Relaxed structures: Sc3NiGa3Si2

One point defect at a time was put into Sc3NiGa3Si2: Ni-on-Si antisite; Sc vacancy; Ga vacancy. The perfect cell has 27 atoms. Its lattice was held, and the atoms relaxed.

Sc3NiGa3Si2 (P31m), relaxed in r2SCAN:
{"group": "P31m", "cell": {"a": 6.527, "c": 3.95}, "sites": [["Ga", "3c", 0, 0.7596, 0.4998], ["Ni", "1a", 0, 0, 0.9999], ["Sc", "3c", 0, 0.408, 0.0001], ["Si", "2b", "1/3", "2/3", 0.5002]]}

Sc3NiGa3Si2 (P31m), relaxed in PBEsol:
{"group": "P31m", "cell": {"a": 6.492, "c": 3.914}, "sites": [["Ga", "3c", 0, 0.2409, 0.5002], ["Ni", "1a", 0, 0, 0], ["Sc", "3c", 0, 0.5911, 0.9999], ["Si", "2b", "1/3", "2/3", 0.4999]]}

A neutral Ni-on-Si antisite in Sc3NiGa3Si2 (P31m), 27-atom cell, relaxed in r2SCAN:
{"group": "R3", "cell": {"a": 11.306, "c": 11.849}, "sites": [["Ga", "9b", 0.0748, 0.8221, 0.4996], ["Ga", "9b", 0.0769, 0.8335, 0.1665], ["Ga", "9b", 0.0809, 0.5856, 0.5007], ["Ni", "3a", 0, 0, 0.1668], ["Ni", "9b", 0.0009, 0.6674, 0.6666], ["Sc", "9b", 0.1926, 0.0576, 0.3291], ["Sc", "9b", 0.1934, 0.0584, 0.0044], ["Sc", "9b", 0.1963, 0.0605, 0.6665], ["Si", "3a", 0, 0, 0.4987], ["Si", "3a", 0, 0, 0.8348], ["Si", "9b", 0.0021, 0.3384, 0.1666]]}

A neutral Ni-on-Si antisite in Sc3NiGa3Si2 (P31m), 27-atom cell, relaxed in PBEsol:
{"group": "R3", "cell": {"a": 11.245, "c": 11.742}, "sites": [["Ga", "9b", 0.0751, 0.8227, 0.4996], ["Ga", "9b", 0.077, 0.8333, 0.1665], ["Ga", "9b", 0.081, 0.5855, 0.5006], ["Ni", "3a", 0, 0, 0.1668], ["Ni", "9b", 0.0008, 0.6671, 0.6666], ["Sc", "9b", 0.193, 0.0573, 0.3292], ["Sc", "9b", 0.1939, 0.0583, 0.0042], ["Sc", "9b", 0.1958, 0.0601, 0.6665], ["Si", "3a", 0, 0, 0.4983], ["Si", "3a", 0, 0, 0.8352], ["Si", "9b", 0.0022, 0.3384, 0.1666]]}

A neutral Sc vacancy in Sc3NiGa3Si2 (P31m), 27-atom cell, relaxed in r2SCAN:
26
Lattice="6.5273 0 3.9498 -3.2637 5.6528 3.9498 -3.2637 -5.6528 3.9498" pbc="T T T"
Ga 0.798 -1.363 1.912
Ga 0.798 1.363 1.912
Ga -1.559 0 1.984
Ni 0.012 0 3.934
Ni 6.455 0 3.944
Sc -1.341 -2.343 3.962
Sc 2.681 0 3.968
Sc -1.341 2.343 3.962
Si 0.004 -3.787 5.877
Si 3.261 -1.89 5.919
Ga 0.778 -1.362 5.929
Ga 0.778 1.362 5.929
Si 3.261 1.89 5.919
Si 0.004 3.787 5.877
Si -3.272 -1.861 5.979
Ga -1.591 0 5.982
Si -3.272 1.861 5.979
Sc 1.926 -3.331 7.904
Sc -1.332 -2.314 7.881
Ni 0.037 0 7.92
Sc 2.692 0 7.877
Sc -1.332 2.314 7.881
Sc 1.926 3.331 7.904
Ga -1.59 0 9.809
Ga 0.8 -1.349 9.936
Ga 0.8 1.349 9.936

A neutral Sc vacancy in Sc3NiGa3Si2 (P31m), 27-atom cell, relaxed in PBEsol:
26
Lattice="6.4925 0 3.914 -3.2462 5.6226 3.914 -3.2462 -5.6226 3.914" pbc="T T T"
Ga 0.791 -1.359 1.896
Ga 0.791 1.359 1.896
Ga -1.556 0 1.968
Sc -1.339 -2.322 3.931
Ni 0.015 0 3.899
Sc 2.677 0 3.929
Ni 6.417 0 3.909
Sc -1.339 2.322 3.931
Si 0.003 -3.774 5.814
Si 0.003 3.774 5.814
Si 3.244 -1.88 5.866
Si -3.258 -1.848 5.934
Ga 0.777 -1.359 5.873
Ga -1.58 0 5.933
Ga 0.777 1.359 5.873
Si -3.258 1.848 5.934
Si 3.244 1.88 5.866
Sc 1.91 -3.308 7.831
Sc -1.32 -2.315 7.807
Ni 0.044 0 7.845
Sc 2.683 0 7.809
Sc -1.32 2.315 7.807
Sc 1.91 3.308 7.831
Ga -1.579 0 9.713
Ga 0.794 -1.344 9.847
Ga 0.794 1.344 9.847

A neutral Ga vacancy in Sc3NiGa3Si2 (P31m), 27-atom cell, relaxed in r2SCAN:
26
Lattice="6.5273 0 3.9498 -3.2637 5.6528 3.9498 -3.2637 -5.6528 3.9498" pbc="T T T"
Ni 0.11 0 0.077
Ga -1.553 0 1.925
Ga 0.813 -1.393 2.007
Ga 0.813 1.393 2.007
Ni -0.022 0 3.946
Sc 2.721 0 3.925
Sc -1.352 -2.326 3.965
Sc -1.352 2.326 3.965
Si 0.051 -3.792 5.933
Si -3.328 -1.865 5.929
Si 3.26 -1.917 5.913
Ga 0.792 -1.375 5.893
Ga 0.792 1.375 5.893
Si -3.328 1.865 5.929
Si 3.26 1.917 5.913
Si 0.051 3.792 5.933
Ga -1.597 0 5.966
Ni 0.09 0 7.821
Sc 1.935 -3.349 7.908
Sc -1.331 -2.27 7.879
Sc 2.661 0 7.872
Sc -1.331 2.27 7.879
Sc 1.935 3.349 7.908
Sc -3.831 0 7.952
Ga 0.655 -1.287 9.875
Ga 0.655 1.287 9.875

A neutral Ga vacancy in Sc3NiGa3Si2 (P31m), 27-atom cell, relaxed in PBEsol:
26
Lattice="6.4925 0 3.914 -3.2462 5.6226 3.914 -3.2462 -5.6226 3.914" pbc="T T T"
Ni 0.099 0 0.076
Ga -1.548 0 1.916
Ga 0.817 -1.385 1.991
Ga 0.817 1.385 1.991
Sc -1.347 -2.323 3.933
Ni -0.021 0 3.911
Sc 2.707 0 3.9
Sc -1.347 2.323 3.933
Ga 0.786 -1.377 5.838
Ga 0.786 1.377 5.838
Si 0.073 -3.798 5.875
Si -3.312 -1.857 5.875
Si 3.242 -1.903 5.863
Ga -1.589 0 5.905
Si -3.312 1.857 5.875
Si 3.242 1.903 5.863
Si 0.073 3.798 5.875
Sc 1.921 -3.324 7.842
Sc -1.321 -2.27 7.798
Ni 0.079 0 7.752
Sc 2.647 0 7.804
Sc -1.321 2.27 7.798
Sc 1.921 3.324 7.842
Sc -3.811 0 7.866
Ga 0.643 -1.286 9.786
Ga 0.643 1.286 9.786
